Crystal record: CoCuCr2O8 (C2/m)

This crystal was built from CuCrO4 (Cmcm) by replacing 50% of the Cu by Co in an ordered pattern.

How was it computed?
VASP relaxed the cell in PBEsol, with PBE PAW potentials (O, Cr_pv, Co, Cu), a 520 eV cutoff, Gaussian smearing of 0.1 eV. That geometry also served for the hybrid HSE06 (VASP). A copy was also relaxed with the machine-learned potential MACE-MPA-0.

Computing times, on virtual CPUs of a shared Intel Xeon server
Method | k-points | One run
PBEsol (VASP) | 7×7×5 | not given
r2SCAN (VASP) | 7×7×5 | not given
HSE06 (VASP) | 4×4×3 | not given
MACE-MPA-0 | n/a | under 1 s on 1 CPU
PBEsol+DMFT (w2dynamics) | 8×8×6 | 22 min on 16 CPUs
One run is the wall time to compute the 12-atom cell from scratch, at fixed geometry with those k-points, plus any analysis of its bands, orbitals and charges, which differs between methods. DMFT's k-points and times are for primitive cells, which can have fewer atoms, and one run covers its bands and all the iterations of its loop.

A machine-learned potential finds that this structure, once disturbed, distorts and gains at least 9 meV per atom. The properties listed below are for a state with no moment on Co or Cr. Optical values are for the mean permittivity over polarisations, from direct transitions, broadened by 0.1 eV or more, and lack excitons, local fields and phonons. They have a k-mesh of their own (10×10×8), which can leave them a few per cent off. The onset of absorption is not the band gap. In tests on known crystals, it was typically 23% too low in PBEsol and 8% too low in r2SCAN.

Where are the atoms?
The crystal is monoclinic (C2/m). Its primitive cell in POSCAR format:
CoCuCr2O8
1.0
2.688 -0.098 4.0101
2.688 0.098 -4.0101
0 6.2148 -0.1514
O Cr Co Cu
8 2 1 1
Direct
0.7734 0.2266 0.5279
0.2266 0.7734 0.4721
0.2379 0.7621 0.048
0.7621 0.2379 0.952
0.2643 0.2102 0.7228
0.7357 0.7898 0.2772
0.2102 0.2643 0.2772
0.7898 0.7357 0.7228
0.6484 0.3516 0.7289
0.3516 0.6484 0.2711
0 0 0.5
0 0 0

What does the calculation predict?
Property | Method and value
Band gap (eV) | PBEsol gives 0.10, HSE06 gives 1.06
Formation energy (eV/atom) | PBEsol gives −1.489
Volume per atom (Å³) | PBEsol gives 11.16, MACE-MPA-0 gives 12.74
Onset of strong absorption (10 per μm), in eV | PBEsol gives 0.63

Dynamical mean-field theory (PBEsol+DMFT in w2dynamics; U = 8.1 eV and J = 0.88 eV on Co d; U = 5.7 eV and J = 0.7 eV on Cr d; U = 9.4 eV and J = 0.98 eV on Cu d; a static U of 8 eV on O p) describes the paramagnet at 600 K. Such results depend on U and J, and some true Mott insulators stay metals. The paramagnet is a metal whose carriers scatter off the localised d electrons of Cu, so no mass enhancement is given. It has unscreened d moments of up to 0.9 μB.

What is known of its stability?
At 0 K, MACE-MPA-0 finds it unstable against strain.